Relaxed structures: Ag2Cu3InSn2

A uniaxial stress strained Ag2Cu3InSn2 along [010]. Positive strain is tensile. Indices refer to the conventional cell of the ordered crystal (Pm). The atoms and the rest of the lattice relaxed, so that the only stress is the imposed one.

Ag2Cu3InSn2 (Pm), -1% uniaxial strain along [010], relaxed in PBE (VASP):
{"group": "Pm", "cell": {"a": 5.205, "b": 4.352, "c": 6.745, "beta": 101.11}, "sites": [["Ag", "1a", 0.2126, 0, 0.2362], ["Ag", "1b", 0.8066, 0.5, 0.7638], ["Cu", "1a", 0.119, 0, 0.8181], ["Cu", "1b", 0.32, 0.5, 0.9893], ["Cu", "1b", 0.895, 0.5, 0.1823], ["In", "1a", 0.7488, 0, 0.4638], ["Sn", "1a", 0.6386, 0, 0.9973], ["Sn", "1b", 0.2593, 0.5, 0.5492]]}

Ag2Cu3InSn2 (Pm), +1% uniaxial strain along [010], relaxed in PBE (VASP):
{"group": "Pm", "cell": {"a": 5.136, "b": 4.44, "c": 6.732, "beta": 100.94}, "sites": [["Ag", "1a", 0.2098, 0, 0.2371], ["Ag", "1b", 0.8071, 0.5, 0.7644], ["Cu", "1a", 0.1168, 0, 0.8213], ["Cu", "1b", 0.3257, 0.5, 0.9854], ["Cu", "1b", 0.8953, 0.5, 0.1799], ["In", "1a", 0.7473, 0, 0.4675], ["Sn", "1a", 0.6405, 0, 0.9988], ["Sn", "1b", 0.2576, 0.5, 0.5457]]}

Ag2Cu3InSn2 (Pm), +2% uniaxial strain along [010], relaxed in PBE (VASP):
{"group": "Pm", "cell": {"a": 5.1, "b": 4.484, "c": 6.731, "beta": 100.86}, "sites": [["Ag", "1a", 0.2085, 0, 0.2379], ["Ag", "1b", 0.8069, 0.5, 0.7647], ["Cu", "1a", 0.1154, 0, 0.823], ["Cu", "1b", 0.3288, 0.5, 0.9823], ["Cu", "1b", 0.8964, 0.5, 0.1783], ["In", "1a", 0.7464, 0, 0.4698], ["Sn", "1a", 0.6413, 0, 0.0001], ["Sn", "1b", 0.2563, 0.5, 0.5438]]}

Ag2Cu3InSn2 (Pm), +2% uniaxial strain along [010], other dimensions held, relaxed in PBE (VASP):
{"group": "Pm", "cell": {"a": 5.172, "b": 4.484, "c": 6.737, "beta": 101.01}, "sites": [["Ag", "1a", 0.2106, 0, 0.2387], ["Ag", "1b", 0.8054, 0.5, 0.7644], ["Cu", "1a", 0.1139, 0, 0.8239], ["Cu", "1b", 0.3254, 0.5, 0.9804], ["Cu", "1b", 0.9014, 0.5, 0.1774], ["In", "1a", 0.7484, 0, 0.4691], ["Sn", "1a", 0.6394, 0, 0.0005], ["Sn", "1b", 0.2555, 0.5, 0.5457]]}
